Relaxed structures: Gd2CCl2

In Gd2CCl2, every Gd atom was replaced by Sc or La. Each began in the structure of Gd2CCl2, and the atoms and the lattice relaxed within its symmetry.

Gd2CCl2 (P-3m1), spin-polarized, relaxed in rVV10 (our DFT code):
{"group": "P-3m1", "cell": {"a": 3.781, "c": 9.188}, "sites": [["C", "1a", 0, 0, 0], ["Cl", "2d", "1/3", "2/3", 0.6579], ["Gd", "2d", "1/3", "2/3", 0.1502]]}

Gd2CCl2 (P-3m1), spin-polarized, relaxed in LDA+U (VASP):
{"group": "P-3m1", "cell": {"a": 3.7, "c": 9.028}, "sites": [["C", "1a", 0, 0, 0], ["Cl", "2d", "1/3", "2/3", 0.6587], ["Gd", "2d", "1/3", "2/3", 0.1506]]}

Gd2CCl2 (P-3m1), spin-polarized, relaxed in r2SCAN+D3(BJ) (VASP):
{"group": "P-3m1", "cell": {"a": 3.747, "c": 9.182}, "sites": [["C", "1a", 0, 0, 0], ["Cl", "2d", "1/3", "2/3", 0.6607], ["Gd", "2d", "1/3", "2/3", 0.149]]}

Sc2CCl2 (P-3m1), relaxed in rVV10 (our DFT code):
{"group": "P-3m1", "cell": {"a": 3.452, "c": 8.858}, "sites": [["C", "1a", 0, 0, 0], ["Cl", "2d", "1/3", "2/3", 0.6713], ["Sc", "2d", "1/3", "2/3", 0.1394]]}

Sc2CCl2 (P-3m1), relaxed in LDA+U (VASP):
{"group": "P-3m1", "cell": {"a": 3.371, "c": 8.698}, "sites": [["C", "1a", 0, 0, 0], ["Cl", "2d", "1/3", "2/3", 0.6718], ["Sc", "2d", "1/3", "2/3", 0.1399]]}

La2CCl2 (P-3m1), unstable to distortion according to a learned potential, relaxed in LDA+U (VASP):
{"group": "P-3m1", "cell": {"a": 3.951, "c": 9.099}, "sites": [["C", "1a", 0, 0, 0], ["Cl", "2d", "1/3", "2/3", 0.6505], ["La", "2d", "1/3", "2/3", 0.1594]]}

La2CCl2 (P-3m1), unstable to distortion according to a learned potential, relaxed in r2SCAN+D3(BJ) (VASP):
{"group": "P-3m1", "cell": {"a": 4.004, "c": 9.339}, "sites": [["C", "1a", 0, 0, 0], ["Cl", "2d", "1/3", "2/3", 0.6536], ["La", "2d", "1/3", "2/3", 0.1567]]}

La2CCl2 (P-3m1), held on the lattice of Gd2CCl2, relaxed in rVV10 (our DFT code):
{"group": "P-3m1", "cell": {"a": 3.782, "c": 9.187}, "sites": [["C", "1a", 0, 0, 0], ["Cl", "2d", "1/3", "2/3", 0.6326], ["La", "2d", "1/3", "2/3", 0.1639]]}

La2CCl2 (P-3m1), held on the lattice of Gd2CCl2, relaxed in LDA+U (VASP):
{"group": "P-3m1", "cell": {"a": 3.7, "c": 9.028}, "sites": [["C", "1a", 0, 0, 0], ["Cl", "2d", "1/3", "2/3", 0.6323], ["La", "2d", "1/3", "2/3", 0.1646]]}

La2CCl2 (P-3m1), held on the lattice of Gd2CCl2, relaxed in r2SCAN+D3(BJ) (VASP):
{"group": "P-3m1", "cell": {"a": 3.747, "c": 9.183}, "sites": [["C", "1a", 0, 0, 0], ["Cl", "2d", "1/3", "2/3", 0.6349], ["La", "2d", "1/3", "2/3", 0.1626]]}
